Relaxed structures: HfZr3O8

In HfZr3O8, every O atom was replaced by S or Se. Each began in the structure of HfZr3O8, and the atoms and the lattice relaxed within its symmetry.

HfZr3Se8 (R-3m), relaxed in r2SCAN (VASP):
{"group": "R-3m", "cell": {"a": 4.998, "c": 37.321}, "sites": [["Hf", "3a", 0, 0, 0], ["Se", "6c", 0, 0, 0.0708], ["Se", "6c", 0, 0, 0.1785], ["Se", "6c", 0, 0, 0.3226], ["Se", "6c", 0, 0, 0.4281], ["Zr", "3b", 0, 0, 0.5], ["Zr", "6c", 0, 0, 0.2503]]}
